Relaxed structures: VPtSi

The outermost plane of Si on both faces of a (110) film of VPtSi was replaced by Zr, Nb or Pb. The film has 12 atoms in its cell. They relaxed, at the in-plane lattice that an earlier step gave it.

A (110) film of VPtSi, about 8 Å thick (on the ordered crystal's own axes), spin-polarized, relaxed in PBEsol (Quantum ESPRESSO):
12
Lattice="5.759 0 0 0 4.0723 0 0 0 19.1198" pbc="T T F"
V 4.383 0 6.463
Si 1.442 0 6.552
Pt 2.889 2.036 6.64
V 1.377 2.036 8.529
Si 4.33 2.036 8.51
Pt 5.736 0 8.628
Pt 2.856 2.036 10.492
Si 1.451 0 10.61
V 4.257 0 10.59
Pt 0.01 0 12.48
Si 4.321 2.036 12.568
V 1.503 2.036 12.657

A (110) film of VPtSi, about 8 Å thick (on the ordered crystal's own axes), with Zr for the outermost Si, spin-polarized, relaxed in PBEsol (Quantum ESPRESSO):
12
Lattice="5.759 0 0 0 4.0723 0 0 0 19.201" pbc="T T F"
Zr 1.255 0 6.069
V 4.308 0 6.559
Pt 2.871 2.036 6.639
Si 4.404 2.036 8.549
Pt 0.093 0 8.605
V 1.466 2.036 8.607
V 4.346 0 10.594
Pt 2.972 2.036 10.596
Si 1.525 0 10.652
Pt 5.75 0 12.562
V 1.428 2.036 12.642
Zr 4.135 2.036 13.132

A (110) film of VPtSi, about 8 Å thick (on the ordered crystal's own axes), with Nb for the outermost Si, spin-polarized, relaxed in PBEsol (Quantum ESPRESSO):
12
Lattice="5.759 0 0 0 4.0723 0 0 0 19.201" pbc="T T F"
Nb 1.288 0 6.224
V 4.413 0 6.493
Pt 2.858 2.036 6.627
Si 4.362 2.036 8.53
Pt 0.046 0 8.643
V 1.43 2.036 8.593
V 4.309 0 10.608
Pt 2.925 2.036 10.558
Si 1.483 0 10.671
Pt 5.738 0 12.574
V 1.533 2.036 12.708
Nb 4.168 2.036 12.977

A (110) film of VPtSi, about 8 Å thick (on the ordered crystal's own axes), with Pb for the outermost Si, relaxed in PBEsol (Quantum ESPRESSO):
12
Lattice="5.759 0 0 0 4.0723 0 0 0 19.201" pbc="T T F"
Pb 1.233 0 5.911
V 4.305 0 6.653
Pt 3.019 2.036 6.674
V 1.441 2.036 8.537
Pt 0.01 0 8.635
Si 4.39 2.036 8.609
Si 1.51 0 10.592
Pt 2.89 2.036 10.566
V 4.32 0 10.664
Pt 0.139 0 12.527
V 1.426 2.036 12.548
Pb 4.112 2.036 13.29
